Crystal record: YInO3 (Pm)

YInO3 was built from Y2O3 (P21/m) by replacing 50% of the Y by In in an ordered pattern.

How was it computed?
r2SCAN: meta-GGA DFT (VASP), gave the structure
HSEsol: hybrid DFT (VASP), at the r2SCAN geometry
PBEsol: plane-wave DFT (VASP), relaxed for itself

Computing times, on virtual CPUs of a shared server
Method | k-points | One run
r2SCAN (VASP) | 3×7×3 | not given
r2SCAN (GPAW) | 3×7×3 | 29 min on 8 CPUs
PBEsol (VASP) | 3×7×3 | not given
revTPSS (VASP) | 3×7×3 | not given
HSEsol (VASP) | 2×4×2 | not given
One run is the wall time to compute the 20-atom cell from scratch, at fixed geometry with those k-points, plus any analysis of its bands, orbitals and charges, which differs between methods.

A machine-learned potential finds that this structure, once disturbed, distorts and gains at least 34 meV per atom.

Where are the atoms?
The crystal is monoclinic (Pm). Its primitive cell in extended XYZ format, in Å:
20
Lattice="-2.6691 8.5916 0 0 0 3.3082 9.178 -0.1418 0" pbc="T T T"
O 8.301 0.341 0.827
O 6.953 5.023 2.481
O 6.516 1.874 2.481
O 4.628 6.456 0.827
O 4.406 3.626 2.481
O 3.763 0.695 0.827
O 2.578 7.553 2.481
O 2.165 4.886 0.827
O 1.552 2.621 2.481
O -0.041 6.452 0.827
O -0.594 3.398 0.827
O -1.587 8.243 2.481
Y 6.819 6.871 0.827
Y 6.104 0.134 0.827
Y 2.997 2.759 0.827
Y 0.338 4.76 2.481
In 6.426 3.534 0.827
In 3.574 5.63 2.481
In 0.483 8.009 2.481
In -0.293 1.633 2.481

What does the calculation predict?
Method | Band gap (eV) | Formation energy (eV/atom) | Volume per atom (Å³) | Harmonic-mean electron mass (m_e)
r2SCAN | 2.57 | −2.788 | 12.98 | 0.353
HSEsol | 3.41 | n/a | n/a | n/a
PBEsol | 1.96 | −2.577 | 12.83 | 0.310

In r2SCAN the gap is nearly direct; the valence edge is mainly O p; the conduction edge is mainly In s and O s.

What is known of its stability?
At 0 K, the machine-learned potential SevenNet-0 finds it unstable, with imaginary vibration at the zone centre (down to 58i cm⁻¹).